Relaxed structures: Ba2NiP2

Hydrostatic pressure was applied to Ba2NiP2. The atoms and the lattice relaxed at each pressure.

Ba2NiP2 (I4/mmm), at 1 GPa, spin-polarized, relaxed in r2SCAN (VASP):
{"group": "I4/mmm", "cell": {"a": 4.594, "c": 14.71}, "sites": [["Ba", "4e", 0, 0, 0.3608], ["Ni", "2a", 0, 0, 0], ["P", "4e", 0, 0, 0.1428]]}

Ba2NiP2 (I4/mmm), at 1 GPa, spin-polarized, relaxed in PBEsol (GPAW):
{"group": "I4/mmm", "cell": {"a": 4.508, "c": 14.362}, "sites": [["Ba", "4e", 0, 0, 0.364], ["Ni", "2a", 0, 0, 0], ["P", "4e", 0, 0, 0.1453]]}

Ba2NiP2 (I4/mmm), at 2 GPa, spin-polarized, relaxed in r2SCAN (VASP):
{"group": "I4/mmm", "cell": {"a": 4.558, "c": 14.557}, "sites": [["Ba", "4e", 0, 0, 0.3622], ["Ni", "2a", 0, 0, 0], ["P", "4e", 0, 0, 0.1438]]}

Ba2NiP2 (I4/mmm), at 2 GPa, spin-polarized, relaxed in PBEsol (GPAW):
{"group": "I4/mmm", "cell": {"a": 4.473, "c": 14.199}, "sites": [["Ba", "4e", 0, 0, 0.3657], ["Ni", "2a", 0, 0, 0], ["P", "4e", 0, 0, 0.1467]]}

Ba2NiP2 (I4/mmm), at 3 GPa, spin-polarized, relaxed in r2SCAN (VASP):
{"group": "I4/mmm", "cell": {"a": 4.524, "c": 14.412}, "sites": [["Ba", "4e", 0, 0, 0.3636], ["Ni", "2a", 0, 0, 0], ["P", "4e", 0, 0, 0.1448]]}

Ba2NiP2 (I4/mmm), at 3 GPa, spin-polarized, relaxed in PBEsol (GPAW):
{"group": "I4/mmm", "cell": {"a": 4.44, "c": 14.052}, "sites": [["Ba", "4e", 0, 0, 0.3672], ["Ni", "2a", 0, 0, 0], ["P", "4e", 0, 0, 0.1481]]}
